Monoclinic InAl3Sb2As2 from first principles

This crystal was modelled from InGa3P2As2 (Cm; itself made from Ga2PAs by substitution) by replacing Ga by Al, then replacing P by Sb.

The geometry is from r2SCAN (our DFT code, 500 eV cutoff) under symmetry constraints. Single-point runs followed with the hybrid HSE06 (our DFT code). Values from PBEsol (VASP) follow a separate relaxation.

Computing times, on virtual CPUs of a shared AMD EPYC server
Method | k-points | One run
r2SCAN (our DFT code) | 7×7×4 | 1.9 min on 1 CPU
r2SCAN (VASP) | 7×7×4 | not given
PBEsol (VASP) | 7×7×4 | not given
SCAN+rVV10 (VASP) | 7×7×4 | not given
rSCAN (VASP) | 7×7×4 | not given
HSEsol (our DFT code) | 4×4×2 | 95 s on 1 CPU
HSE06 (our DFT code) | 7×7×4 | 74 s on 6 CPUs
One run is the wall time to compute the 8-atom cell from scratch, at fixed geometry with those k-points, plus any analysis of its bands, orbitals and charges, which differs between methods.

Spin-orbit coupling is left out of the properties listed below, though the crystal holds Sb.

The crystal is monoclinic (Cm). Its primitive cell in POSCAR format:
InAl3Sb2As2
1.0
7.094 -2.1262 0.0083
7.094 2.1262 0.0083
-1.2816 0 7.2548
Sb Al As In
2 3 2 1
Direct
0.565 0.565 0.1745
0.0697 0.0697 0.7041
0.9912 0.9912 0.9979
0.7557 0.7557 0.2492
0.2596 0.2596 0.7559
0.3029 0.3029 0.4342
0.8142 0.8142 0.9382
0.4917 0.4917 0.4961

In has 1 As at 2.64 and 3 Sb at 2.74 to 2.75 Å.

At 0 K, the machine-learned potential MACE-MPA-0 finds no imaginary vibration in a supercell of 64 atoms.

Property | r2SCAN | HSE06 | PBEsol
Band gap (eV) | 0.40 | 0.60 | 0.00
Formation energy (eV/atom) | −0.353 | n/a | −0.184
Volume per atom (Å³) | 27.36 | n/a | 27.23
Harmonic-mean electron mass (m_e) | 0.109 | 0.110 | n/a
Harmonic-mean hole mass (m_e) | 0.19 | 0.19 | n/a

In r2SCAN the gap is direct; the valence edge is mainly Sb p; the conduction edge is mainly Al s and As s.